Crystal record: FeNiAgZn (Pmm2)

FeNiAgZn was derived from FeNiCdZn (Pmm2; itself made from CoZn by substitution) by replacing Cd by Ag.

Method
The geometry is from PBE (Quantum ESPRESSO, 50 Ry cutoff) under symmetry constraints. Values from the machine-learned potential PET-OMat-S follow a separate relaxation.

Computing times, on virtual CPUs of a shared server
Method | k-points | One run
PBE (Quantum ESPRESSO) | 12×8×7 | 2 min on 8 CPUs
PET-OMat-S | n/a | under 1 s on 1 CPU
One run is the wall time to compute the 4-atom cell from scratch, at fixed geometry with those k-points, plus any analysis of its bands, orbitals and charges, which differs between methods.

The density of states is a broadened average over interpolated bands, and can be 20% or more from the value at the Fermi level itself. The Fermi velocity is from interpolated bands, which at times puts it 10 to 20% too low. Bulk FeNiAgZn was computed with parallel spins. At its relaxed geometry under PBE, one antiparallel start ends within 15 meV per magnetic atom, so the true order is left open.

Structure
The crystal is orthorhombic, Pmm2 (No. 25), with a = 2.739 Å, b = 4.459 Å, c = 4.489 Å. Its sites are Fe 1d (1/2, 1/2, 0.485); Ni 1b (0, 1/2, 0.008); Zn 1a (0, 0, 0.336); Ag 1c (1/2, 0, 0.838).

Properties
Formation energy (eV/atom): PBE gives 0.155, PET-OMat-S gives 0.142
Spin moment per atom (μB): PBE gives 0.81
Volume per atom (Å³): PBE gives 13.70, PET-OMat-S gives 13.64
Bulk modulus (GPa): PET-OMat-S gives 124
Density of states at E_F (states/eV per atom): PBE gives 0.82
Mean Fermi velocity (10⁵ m/s): PBE gives 3.0

It has no band gap in PBE, and the states at the Fermi level are mainly Fe d and Ni d.

Stability
At 0 K, PET-OMat-S finds no imaginary vibration in a supercell of 64 atoms. In PBE it is unstable against its elements.